Relaxed structures: In3AlO6

Shear strain was applied to In3AlO6 between [11-20] and [0001]. The strain is the decrease of the right angle between them, in hundredths of a radian. Only the atoms relaxed in the strained cells.

In3AlO6 (R3), +1.5% shear strain between [11-20] and [0001], relaxed in PBE (VASP):
10
Lattice="2.6602 -4.7339 -1.5565 -0.0357 -4.7541 3.1129 -2.7315 -4.7743 -1.5565" pbc="T T T"
O -0.755 -6.049 -1.775
O 0.939 -8.289 -1.747
Al -0.094 -12.108 0.001
In -0.067 -9.063 0.001
O -2.079 -8.315 0.013
In -0.044 -5.097 -0.001
In -0.012 -2.023 0
O 1.847 -6.023 0.276
O -1.229 -6.054 1.496
O 0.959 -8.29 1.737

In3AlO6 (R3), +3% shear strain between [11-20] and [0001], relaxed in PBE (VASP):
10
Lattice="2.6246 -4.7137 -1.5565 -0.0713 -4.7541 3.1129 -2.7672 -4.7945 -1.5565" pbc="T T T"
O -0.804 -6.055 -1.774
O 0.88 -8.28 -1.743
Al -0.187 -12.109 0.001
In -0.134 -9.063 0.002
O -2.144 -8.332 0.014
In -0.087 -5.098 -0.003
In -0.024 -2.023 0
O 1.805 -6.004 0.276
O -1.274 -6.065 1.492
O 0.9 -8.282 1.734

In3AlO6 (R3), +4.5% shear strain between [11-20] and [0001], relaxed in PBE (VASP):
10
Lattice="2.5889 -4.6934 -1.5565 -0.107 -4.7541 3.1129 -2.8029 -4.8148 -1.5565" pbc="T T T"
O -0.853 -6.062 -1.774
O 0.82 -8.27 -1.739
Al -0.282 -12.11 0.002
In -0.201 -9.062 0.003
O -2.208 -8.349 0.015
In -0.13 -5.101 -0.004
In -0.036 -2.023 0
O 1.762 -5.985 0.277
O -1.319 -6.077 1.488
O 0.842 -8.274 1.732
